Relaxed structures: HfAu5Zn4

Biaxial strain was applied to HfAu5Zn4 in the (001) plane. Positive strain is tensile. The atoms and the rest of the lattice relaxed, so that the only stress is the imposed one.

HfAu5Zn4 (P4/mmm), relaxed in PBEsol (VASP):
{"group": "P4/mmm", "cell": {"a": 3.117, "c": 16.45}, "sites": [["Au", "1d", 0.5, 0.5, 0.5], ["Au", "2h", 0.5, 0.5, 0.1141], ["Au", "2h", 0.5, 0.5, 0.3076], ["Hf", "1a", 0, 0, 0], ["Zn", "2g", 0, 0, 0.2113], ["Zn", "2g", 0, 0, 0.404]]}

HfAu5Zn4 (P4/mmm), -2% biaxial strain in the (001) plane, relaxed in r2SCAN (VASP):
{"group": "P4/mmm", "cell": {"a": 3.081, "c": 17.041}, "sites": [["Au", "1d", 0.5, 0.5, 0.5], ["Au", "2h", 0.5, 0.5, 0.1131], ["Au", "2h", 0.5, 0.5, 0.3069], ["Hf", "1a", 0, 0, 0], ["Zn", "2g", 0, 0, 0.2104], ["Zn", "2g", 0, 0, 0.4034]]}

HfAu5Zn4 (P4/mmm), -2% biaxial strain in the (001) plane, relaxed in PBEsol (VASP):
{"group": "P4/mmm", "cell": {"a": 3.054, "c": 16.98}, "sites": [["Au", "1d", 0.5, 0.5, 0.5], ["Au", "2h", 0.5, 0.5, 0.1136], ["Au", "2h", 0.5, 0.5, 0.3071], ["Hf", "1a", 0, 0, 0], ["Zn", "2g", 0, 0, 0.2106], ["Zn", "2g", 0, 0, 0.4036]]}

HfAu5Zn4 (P4/mmm), -1% biaxial strain in the (001) plane, relaxed in r2SCAN (VASP):
{"group": "P4/mmm", "cell": {"a": 3.113, "c": 16.756}, "sites": [["Au", "1d", 0.5, 0.5, 0.5], ["Au", "2h", 0.5, 0.5, 0.1135], ["Au", "2h", 0.5, 0.5, 0.3073], ["Hf", "1a", 0, 0, 0], ["Zn", "2g", 0, 0, 0.2111], ["Zn", "2g", 0, 0, 0.4037]]}

HfAu5Zn4 (P4/mmm), -1% biaxial strain in the (001) plane, relaxed in PBEsol (VASP):
{"group": "P4/mmm", "cell": {"a": 3.086, "c": 16.697}, "sites": [["Au", "1d", 0.5, 0.5, 0.5], ["Au", "2h", 0.5, 0.5, 0.114], ["Au", "2h", 0.5, 0.5, 0.3073], ["Hf", "1a", 0, 0, 0], ["Zn", "2g", 0, 0, 0.211], ["Zn", "2g", 0, 0, 0.4038]]}

HfAu5Zn4 (P4/mmm), +1% biaxial strain in the (001) plane, relaxed in r2SCAN (VASP):
{"group": "P4/mmm", "cell": {"a": 3.176, "c": 16.266}, "sites": [["Au", "1d", 0.5, 0.5, 0.5], ["Au", "2h", 0.5, 0.5, 0.1136], ["Au", "2h", 0.5, 0.5, 0.3078], ["Hf", "1a", 0, 0, 0], ["Zn", "2g", 0, 0, 0.2118], ["Zn", "2g", 0, 0, 0.4041]]}

HfAu5Zn4 (P4/mmm), +1% biaxial strain in the (001) plane, relaxed in PBEsol (VASP):
{"group": "P4/mmm", "cell": {"a": 3.148, "c": 16.202}, "sites": [["Au", "1d", 0.5, 0.5, 0.5], ["Au", "2h", 0.5, 0.5, 0.1143], ["Au", "2h", 0.5, 0.5, 0.3078], ["Hf", "1a", 0, 0, 0], ["Zn", "2g", 0, 0, 0.2116], ["Zn", "2g", 0, 0, 0.404]]}

HfAu5Zn4 (P4/mmm), +2% biaxial strain in the (001) plane, relaxed in r2SCAN (VASP):
{"group": "P4/mmm", "cell": {"a": 3.207, "c": 16.014}, "sites": [["Au", "1d", 0.5, 0.5, 0.5], ["Au", "2h", 0.5, 0.5, 0.1135], ["Au", "2h", 0.5, 0.5, 0.308], ["Hf", "1a", 0, 0, 0], ["Zn", "2g", 0, 0, 0.2119], ["Zn", "2g", 0, 0, 0.4043]]}

HfAu5Zn4 (P4/mmm), +2% biaxial strain in the (001) plane, relaxed in PBEsol (VASP):
{"group": "P4/mmm", "cell": {"a": 3.179, "c": 15.95}, "sites": [["Au", "1d", 0.5, 0.5, 0.5], ["Au", "2h", 0.5, 0.5, 0.1143], ["Au", "2h", 0.5, 0.5, 0.3081], ["Hf", "1a", 0, 0, 0], ["Zn", "2g", 0, 0, 0.2117], ["Zn", "2g", 0, 0, 0.4043]]}

HfAu5Zn4 (P4/mmm), +2% biaxial strain in the (001) plane, other dimensions held, relaxed in r2SCAN (VASP):
{"group": "P4/mmm", "cell": {"a": 3.207, "c": 16.521}, "sites": [["Au", "1d", 0.5, 0.5, 0.5], ["Au", "2h", 0.5, 0.5, 0.112], ["Au", "2h", 0.5, 0.5, 0.3077], ["Hf", "1a", 0, 0, 0], ["Zn", "2g", 0, 0, 0.2116], ["Zn", "2g", 0, 0, 0.404]]}

HfAu5Zn4 (P4/mmm), +2% biaxial strain in the (001) plane, other dimensions held, relaxed in PBEsol (VASP):
{"group": "P4/mmm", "cell": {"a": 3.179, "c": 16.451}, "sites": [["Au", "1d", 0.5, 0.5, 0.5], ["Au", "2h", 0.5, 0.5, 0.1129], ["Au", "2h", 0.5, 0.5, 0.3077], ["Hf", "1a", 0, 0, 0], ["Zn", "2g", 0, 0, 0.2112], ["Zn", "2g", 0, 0, 0.404]]}
